Relaxed structures: Pd3In7

In Pd3In7, every In atom was replaced by Mg, Ga or Sn. Each began in the structure of Pd3In7, and the atoms and the lattice relaxed within its symmetry.

Pd3In7 (Im-3m), relaxed in mBEEF (VASP):
{"group": "Im-3m", "cell": {"a": 9.464}, "sites": [["In", "12d", 0, 0.25, 0.5], ["In", "16f", 0.1616, 0.1616, 0.1616], ["Pd", "12e", 0, 0, 0.3484]]}

Pd3Mg7 (Im-3m), relaxed in PBEsol (VASP):
{"group": "Im-3m", "cell": {"a": 9.241}, "sites": [["Mg", "12d", 0, 0.25, 0.5], ["Mg", "16f", 0.1583, 0.1583, 0.1583], ["Pd", "12e", 0, 0, 0.3467]]}

Pd3Mg7 (Im-3m), relaxed in mBEEF (VASP):
{"group": "Im-3m", "cell": {"a": 9.228}, "sites": [["Mg", "12d", 0, 0.25, 0.5], ["Mg", "16f", 0.1585, 0.1585, 0.1585], ["Pd", "12e", 0, 0, 0.3457]]}

Pd3Sn7 (Im-3m), relaxed in PBEsol (VASP):
{"group": "Im-3m", "cell": {"a": 9.6}, "sites": [["Pd", "12e", 0, 0, 0.339], ["Sn", "12d", 0, 0.25, 0.5], ["Sn", "16f", 0.1642, 0.1642, 0.1642]]}

Pd3Sn7 (Im-3m), relaxed in mBEEF (VASP):
{"group": "Im-3m", "cell": {"a": 9.61}, "sites": [["Pd", "12e", 0, 0, 0.3359], ["Sn", "12d", 0, 0.25, 0.5], ["Sn", "16f", 0.1641, 0.1641, 0.1641]]}

Pd3Mg7 (Im-3m), held on the lattice of Pd3In7, relaxed in r2SCAN (VASP):
{"group": "Im-3m", "cell": {"a": 9.515}, "sites": [["Mg", "12d", 0, 0.25, 0.5], ["Mg", "16f", 0.1567, 0.1567, 0.1567], ["Pd", "12e", 0, 0, 0.3468]]}

Pd3Mg7 (Im-3m), held on the lattice of Pd3In7, relaxed in PBEsol (VASP):
{"group": "Im-3m", "cell": {"a": 9.435}, "sites": [["Mg", "12d", 0, 0.25, 0.5], ["Mg", "16f", 0.1572, 0.1572, 0.1572], ["Pd", "12e", 0, 0, 0.3477]]}

Pd3Mg7 (Im-3m), held on the lattice of Pd3In7, relaxed in mBEEF (VASP):
{"group": "Im-3m", "cell": {"a": 9.467}, "sites": [["Mg", "12d", 0, 0.25, 0.5], ["Mg", "16f", 0.1571, 0.1571, 0.1571], ["Pd", "12e", 0, 0, 0.3465]]}
